Relaxed structures: Ge5Si3

The amount of P in Ge5Si3 was varied, by putting it in place of one Si atom (site 1 of 3) in cells of 32 and 16 atoms. In each cell the atoms and the lattice relaxed.

Ge5Si3 (Cm), relaxed in r2SCAN (VASP):
{"group": "Cm", "cell": {"a": 14.648, "b": 3.928, "c": 6.798, "beta": 117.64}, "sites": [["Ge", "2a", 0.0285, 0.5, 0.1953], ["Ge", "2a", 0.0302, 0, 0.6968], ["Ge", "2a", 0.2184, 0.5, 0.3813], ["Ge", "2a", 0.2204, 0, 0.8908], ["Ge", "2a", 0.2838, 0, 0.6165], ["Si", "2a", 0.2834, 0.5, 0.1171], ["Si", "2a", 0.4664, 0.5, 0.3002], ["Si", "2a", 0.469, 0, 0.8018]]}

Ge5Si3 (Cm), relaxed in PBEsol (GPAW):
{"group": "Cm", "cell": {"a": 14.666, "b": 3.938, "c": 6.812, "beta": 117.67}, "sites": [["Ge", "2a", 0.0284, 0.5, 0.1953], ["Ge", "2a", 0.0302, 0, 0.6968], ["Ge", "2a", 0.2184, 0.5, 0.3814], ["Ge", "2a", 0.2205, 0, 0.891], ["Ge", "2a", 0.2838, 0, 0.6164], ["Si", "2a", 0.2834, 0.5, 0.1173], ["Si", "2a", 0.4662, 0.5, 0.3], ["Si", "2a", 0.4691, 0, 0.8018]]}

Ge5Si3 (Cm), relaxed in optB88-vdW (CP2K):
{"group": "Cm", "cell": {"a": 14.864, "b": 3.984, "c": 6.894, "beta": 117.62}, "sites": [["Ge", "2a", 0.0279, 0.5, 0.1947], ["Ge", "2a", 0.03, 0, 0.6965], ["Ge", "2a", 0.2185, 0.5, 0.3808], ["Ge", "2a", 0.2208, 0, 0.8921], ["Ge", "2a", 0.2842, 0, 0.6168], ["Si", "2a", 0.284, 0.5, 0.118], ["Si", "2a", 0.4656, 0.5, 0.2994], ["Si", "2a", 0.4689, 0, 0.8016]]}

P substituting for Si (site 1 of 3) in Ge5Si3 (Cm), 8.33% P, relaxed in r2SCAN (VASP):
32
Lattice="-3.1667 3.93 6.04 3.1667 3.93 -6.04 -11.4533 -3.93 -6.012" pbc="T T T"
Si -8.936 0.019 -9.832
Si -6.858 0.009 -8.732
Ge -3.418 1.965 -8.215
Si -10.563 -1.965 -6.807
P -10.575 1.965 -6.842
Ge -7.18 -0.004 -6.369
Ge -8.446 -1.965 -5.709
Ge -8.46 1.965 -5.721
Ge -1.133 3.93 -5.735
Ge -5.005 0.007 -5.192
Ge -5.005 3.923 -5.192
Si -12.103 -0.019 -3.792
Si -4.815 1.965 -3.805
Ge -8.777 -1.965 -3.293
Ge -8.817 1.965 -3.301
Ge -1.482 3.933 -3.316
Si -10.025 -0.009 -2.692
Si -2.715 1.965 -2.704
Si -2.717 5.895 -2.709
Ge -6.603 1.965 -2.187
Ge 0.724 3.904 -2.206
Si -6.43 0.002 -0.81
Si -6.43 3.928 -0.81
Ge -10.347 0.004 -0.329
Ge -3.025 1.965 -0.336
Ge -3.013 5.895 -0.338
Ge -4.3 3.93 0.305
Ge -0.865 1.965 0.83
Ge -0.856 5.895 0.863
Si -7.985 1.965 2.227
Ge -4.649 3.927 2.724
Ge -2.443 3.956 3.834

P substituting for Si (site 1 of 3) in Ge5Si3 (Cm), 8.33% P, relaxed in PBEsol (GPAW):
32
Lattice="-3.176 3.9427 6.0552 3.176 3.9427 -6.0552 -11.4541 -3.9427 -6.0099" pbc="T T T"
Si -8.928 0.021 -9.839
Si -6.846 0.01 -8.741
Ge -3.408 1.971 -8.225
Si -10.566 -1.971 -6.805
P -10.581 1.971 -6.846
Ge -7.176 -0.004 -6.373
Ge -8.44 -1.971 -5.711
Ge -8.459 1.971 -5.727
Ge -1.128 3.944 -5.744
Ge -5 0.008 -5.193
Ge -5 3.935 -5.193
Si -12.104 -0.021 -3.784
Si -4.81 1.971 -3.804
Ge -8.777 -1.971 -3.292
Ge -8.818 1.971 -3.302
Ge -1.483 3.947 -3.32
Si -10.022 -0.01 -2.686
Si -2.711 1.971 -2.703
Si -2.719 5.914 -2.71
Ge -6.603 1.971 -2.185
Ge 0.726 3.918 -2.208
Si -6.439 0.004 -0.806
Si -6.439 3.939 -0.806
Ge -10.352 0.004 -0.318
Ge -3.031 1.971 -0.333
Ge -3.02 5.914 -0.334
Ge -4.304 3.942 0.312
Ge -0.868 1.971 0.834
Ge -0.857 5.914 0.864
Si -7.994 1.971 2.239
Ge -4.659 3.939 2.735
Ge -2.45 3.967 3.847

P substituting for Si (site 1 of 3) in Ge5Si3 (Cm), 8.33% P, relaxed in optB88-vdW (CP2K):
32
Lattice="-3.2152 3.991 6.1267 3.2152 3.991 -6.1267 -11.6411 -3.991 -6.1048" pbc="T T T"
Si -9.073 0.021 -9.976
Si -6.975 0.009 -8.866
Ge -3.475 1.995 -8.334
Si -10.736 -1.995 -6.907
P -10.743 1.995 -6.945
Ge -7.289 -0.009 -6.468
Ge -8.587 -1.995 -5.801
Ge -8.582 1.995 -5.806
Ge -1.163 3.993 -5.825
Ge -5.075 0.004 -5.264
Ge -5.075 3.987 -5.264
Si -4.887 1.995 -3.858
Si -12.288 -0.021 -3.85
Ge -1.524 3.993 -3.365
Ge -8.924 -1.995 -3.344
Ge -8.963 1.995 -3.349
Si -10.19 -0.009 -2.74
Si -2.775 1.995 -2.746
Si -2.772 5.986 -2.75
Ge -6.707 1.995 -2.219
Ge 0.729 3.956 -2.244
Si -6.536 0.004 -0.827
Si -6.536 3.987 -0.827
Ge -10.504 0.009 -0.341
Ge -3.078 1.995 -0.346
Ge -3.071 5.986 -0.348
Ge -4.378 3.989 0.302
Ge -0.876 1.995 0.844
Ge -0.875 5.986 0.88
Si -8.102 1.995 2.263
Ge -4.74 3.989 2.761
Ge -2.486 4.026 3.882

P substituting for Si (site 1 of 3) in Ge5Si3 (Cm), 16.7% P, relaxed in r2SCAN (VASP):
16
Lattice="-4.1131 1.965 -6.0227 7.2868 1.956 -0.0377 3.183 -3.9372 -6.0662" pbc="T T T"
Si 5.694 0.001 -9.903
Ge 1.724 -0.004 -9.369
Si 0.487 -1.964 -8.766
Ge 3.927 -0.037 -8.272
Si 4.065 -1.977 -6.869
P 4.039 1.955 -6.901
Ge 7.431 -0.019 -6.448
Ge 0.156 1.962 -6.395
Ge 6.183 -1.982 -5.765
Ge -1.128 -0.007 -5.75
Ge 2.311 -1.964 -5.231
Ge 2.312 1.952 -5.188
Si 2.522 -0.02 -3.832
Ge 5.8 1.96 -3.365
Si 4.601 -0.012 -2.732
Ge 0.73 0.028 -2.227

P substituting for Si (site 1 of 3) in Ge5Si3 (Cm), 16.7% P, relaxed in PBEsol (GPAW):
16
Lattice="-4.1127 1.9692 -6.0272 7.2893 1.9614 -0.0395 3.1869 -3.9532 -6.0761" pbc="T T T"
Si 5.705 -0.001 -9.92
Ge 1.733 -0.007 -9.379
Si 0.496 -1.972 -8.779
Ge 3.937 -0.04 -8.278
Si 4.067 -1.99 -6.877
P 4.036 1.959 -6.914
Ge 7.429 -0.021 -6.46
Ge 0.157 1.966 -6.4
Ge 6.191 -1.993 -5.772
Ge -1.13 -0.008 -5.759
Ge 2.308 -1.972 -5.24
Ge 2.318 1.955 -5.192
Si 2.529 -0.028 -3.837
Ge 5.798 1.962 -3.371
Si 4.607 -0.018 -2.736
Ge 0.729 0.026 -2.229

P substituting for Si (site 1 of 3) in Ge5Si3 (Cm), 16.7% P, relaxed in optB88-vdW (CP2K):
16
Lattice="-4.2017 1.9968 -6.131 7.4211 1.9837 -0.0242 3.2295 -3.9912 -6.1571" pbc="T T T"
Si 5.79 0.006 -10.044
Ge 1.723 0.002 -9.523
Si 0.464 -1.988 -8.909
Ge 3.974 -0.041 -8.409
Si 4.134 -2 -6.974
P 4.109 1.985 -7.002
Ge 7.566 -0.02 -6.542
Ge 0.148 1.996 -6.505
Ge 6.279 -2.006 -5.855
Ge -1.151 -0.007 -5.843
Ge 2.353 -1.993 -5.309
Ge 2.341 1.982 -5.26
Si 2.57 -0.018 -3.883
Ge 5.889 1.99 -3.404
Si 4.666 -0.009 -2.769
Ge 0.735 0.035 -2.268
